Relaxed structures: PtI3

In PtI3, a fraction x of the Pt atoms was replaced by Ni. Every composition used one cell of 12 atoms with 3 of these sites, and the atoms and the lattice relaxed.

PtI3 (P321), unstable to distortion according to a learned potential, relaxed in PBEsol (VASP):
{"group": "P321", "cell": {"a": 6.87, "c": 9.689}, "sites": [["I", "3f", 0, 0.6607, 0.5], ["I", "6g", 0.0409, 0.3312, 0.1811], ["Pt", "1a", 0, 0, 0], ["Pt", "2d", "1/3", "2/3", 0.3458]]}

NiI3 (P321), spin-polarized, relaxed in PBEsol (VASP):
{"group": "P321", "cell": {"a": 6.668, "c": 9.195}, "sites": [["I", "3f", 0, 0.6554, 0.5], ["I", "6g", 0.0366, 0.3347, 0.1788], ["Ni", "1a", 0, 0, 0], ["Ni", "2d", "1/3", "2/3", 0.3485]]}
